Relaxed structures: In2GaAlO6

In In2GaAlO6, every O atom was replaced by S or Se. Each began in the structure of In2GaAlO6, and the atoms and the lattice relaxed within its symmetry.

In2GaAlO6 (P-6m2), relaxed in PBE+D3(BJ)-ATM (our DFT code):
{"group": "P-6m2", "cell": {"a": 3.31, "c": 12.056}, "sites": [["Al", "1f", "2/3", "1/3", 0.5], ["Ga", "1c", "1/3", "2/3", 0], ["In", "2g", 0, 0, 0.2544], ["O", "1a", 0, 0, 0], ["O", "1b", 0, 0, 0.5], ["O", "2h", "1/3", "2/3", 0.1649], ["O", "2i", "2/3", "1/3", 0.3441]]}

In2GaAlS6 (P-6m2), unstable to distortion according to a learned potential, relaxed in PBE+D3(BJ)-ATM (our DFT code):
{"group": "P-6m2", "cell": {"a": 3.959, "c": 15.36}, "sites": [["Al", "1f", "2/3", "1/3", 0.5], ["Ga", "1c", "1/3", "2/3", 0], ["In", "2g", 0, 0, 0.252], ["S", "1a", 0, 0, 0], ["S", "1b", 0, 0, 0.5], ["S", "2h", "1/3", "2/3", 0.1635], ["S", "2i", "2/3", "1/3", 0.3413]]}

In2GaAlSe6 (P-6m2), unstable to distortion according to a learned potential, relaxed in PBE+D3(BJ)-ATM (our DFT code):
{"group": "P-6m2", "cell": {"a": 4.184, "c": 16.216}, "sites": [["Al", "1f", "2/3", "1/3", 0.5], ["Ga", "1c", "1/3", "2/3", 0], ["In", "2g", 0, 0, 0.2517], ["Se", "1a", 0, 0, 0], ["Se", "1b", 0, 0, 0.5], ["Se", "2h", "1/3", "2/3", 0.1638], ["Se", "2i", "2/3", "1/3", 0.3409]]}

In2GaAlSe6 (P-6m2), unstable to distortion according to a learned potential, relaxed in r2SCAN (our DFT code):
{"group": "P-6m2", "cell": {"a": 4.172, "c": 16.308}, "sites": [["Al", "1f", "2/3", "1/3", 0.5], ["Ga", "1c", "1/3", "2/3", 0], ["In", "2g", 0, 0, 0.2516], ["Se", "1a", 0, 0, 0], ["Se", "1b", 0, 0, 0.5], ["Se", "2h", "1/3", "2/3", 0.1641], ["Se", "2i", "2/3", "1/3", 0.3403]]}

In2GaAlSe6 (P-6m2), unstable to distortion according to a learned potential, relaxed in LDA (CP2K):
{"group": "P-6m2", "cell": {"a": 4.147, "c": 16.015}, "sites": [["Al", "1f", "2/3", "1/3", 0.5], ["Ga", "1c", "1/3", "2/3", 0], ["In", "2g", 0, 0, 0.2514], ["Se", "1a", 0, 0, 0], ["Se", "1b", 0, 0, 0.5], ["Se", "2h", "1/3", "2/3", 0.1637], ["Se", "2i", "2/3", "1/3", 0.3403]]}
